Magnetic moments of MnB2O4 (C2/c)

The starting structure is that of FeB2O4 (C2/c), with Fe replaced by Mn.

Method
VASP relaxed the atoms and the lattice in PBE+U, with PBE PAW potentials (B, O, Mn_pv), a 520 eV cutoff, Gaussian smearing of 0.05 eV, U = 3.9 eV on Mn d and 5×5×5 k-points along the computed cell's own vectors. r2SCAN was run once at that geometry, with no U, from the same starting spins. The spins are collinear and spin–orbit coupling is left out, so no moment has an orbital part. An atom's moment is the part within a sphere round it, so the atoms' moments needn't add up to the cell's. In a test, such moments on V to Ni lay typically 0.2 to 0.4 μB from measured ordered moments. In a test, a search of spin orders like the one below ended with antiparallel spins for three in four known antiferromagnets, and with parallel ones for seven in eight ferromagnets.

Computing times, on virtual CPUs of a shared Intel Xeon server
Method | k-points | Work | Runs | Total CPU time
PBE+U (VASP) | 5×5×5 | 1 cell of 14 atoms, relaxed | 7 | 57 min
r2SCAN (VASP) | 5×5×5 | 1 cell of 14 atoms, fixed geometry | 1 | 9.5 min
A total includes any relaxation, mostly from another method's geometry, and further runs for band edges, spin states, other properties or references, whose cells and meshes can differ.

The PBE+U formation energy is against the pure elements, each relaxed by the same method but with no U on Mn. It includes the fitted corrections of Wang et al. (2021) that the Materials Project uses: −0.687 eV for each O and −1.668 eV for each Mn. In a test on known compounds, such values lay typically 0.05 eV per atom from measured enthalpies, and over 0.18 in one case of ten. It doesn't show whether the crystal is stable against other compounds.

Structure
The crystal is monoclinic (C2/c). Its 14-atom cell in fractional coordinates:
a, b, c = 5.685, 5.685, 4.491 Å; α, β, γ = 105.27°, 105.27°, 62.25°
B 0.4153 0.1995 0.6125
B 0.8005 0.5847 0.8875
B 0.5847 0.8005 0.3875
B 0.1995 0.4153 0.1125
O 0.989 0.305 0.9713
O 0.695 0.011 0.5287
O 0.011 0.695 0.0287
O 0.305 0.989 0.4713
O 0.4313 0.278 0.9504
O 0.722 0.5687 0.5496
O 0.5687 0.722 0.0496
O 0.278 0.4313 0.4504
Mn 0.8211 0.1789 0.25
Mn 0.1789 0.8211 0.75

Spin moments in μB, in the same order of atoms:
PBE+U: 0.00 0.00 0.00 0.00 0.00 0.00 0.00 0.00 0.02 0.02 −0.02 −0.02 4.64 −4.64
r2SCAN: 0.00 0.00 0.00 0.00 0.01 0.01 −0.01 −0.01 0.03 0.03 −0.03 −0.03 4.58 −4.58

Results
Net spin moment of the 14-atom cell: PBE+U gives 0.00 μB, r2SCAN gives 0.00 μB
Formation energy: PBE+U gives −2.614 eV/atom
Volume: PBE+U gives 8.73 Å³ per atom

In PBE+U the state given has antiparallel spins that cancel, and a gap at the computed k-points. Its spins started with sizes of 5 μB on Mn. The crystal was first relaxed from a start with parallel spins, and two other patterns of signs were then tried at that geometry. The lower lay 21 meV per atom of Mn below the first state, so it was relaxed in its turn and is the one given. The first had parallel spins, with a net moment of 10.00 μB for this cell. An order that wasn't tried may lie lower. The relaxation kept the symmetry of the atoms and their starting spins. Any distortions of under 0.02 Å were then averaged out.